Computed properties of HfTi3Si8 (Amm2)

The starting structure is that of TiSi2 (Cmcm), with 1/4 of the Ti replaced by Hf in one ordered arrangement.

Structure relaxed by PBEsol in the program GPAW. Relaxed separately: the machine-learned potential PET-OMat-S and PBE (VASP).

Computing times, on virtual CPUs of a shared server
Method | k-points | One run
PBEsol (GPAW) | 9×9×5 | 3 min on 6 CPUs
PBE (VASP) | 9×9×5 | not given
r2SCAN+rVV10 (VASP) | 9×9×5 | not given
PET-OMat-S | n/a | under 1 s on 1 CPU
One run is the wall time to compute the 12-atom cell from scratch, at fixed geometry with those k-points, plus any analysis of its bands, orbitals and charges, which differs between methods.

The density of states is a broadened average over interpolated bands, and can be 20% or more from the value at the Fermi level itself.

The crystal is orthorhombic (Amm2). Its primitive cell in extended XYZ format, in Å:
12
Lattice="0.9 -3.447 0 6.1524 3.4473 0 0 0 7.1596" pbc="T T T"
Si 1.177 -1.534 5.309
Si 5.748 1.501 3.58
Si 3.342 0.872 5.346
Si 3.756 -0.86 3.58
Si 1.177 -1.534 1.851
Si 5.793 1.512 0
Si 3.342 0.872 1.814
Si 3.828 -0.842 0
Ti 5.702 -0.352 5.358
Ti 1.387 0.362 3.58
Ti 5.702 -0.352 1.801
Hf 1.362 0.356 0

At 0 K, PET-OMat-S finds no imaginary vibration in a supercell of 24 atoms.

Method | Formation energy (eV/atom) | Volume per atom (Å³) | Bulk modulus (GPa) | Density of states within 0.4 eV of E_F (states/eV per atom)
PBEsol | −0.652 | 14.50 | n/a | 0.28
PET-OMat-S | −0.545 | 14.92 | 128 | n/a
PBE | −0.554 | 14.89 | n/a | 0.29

It has no band gap in PBEsol, and the states at the Fermi level are mainly Ti d.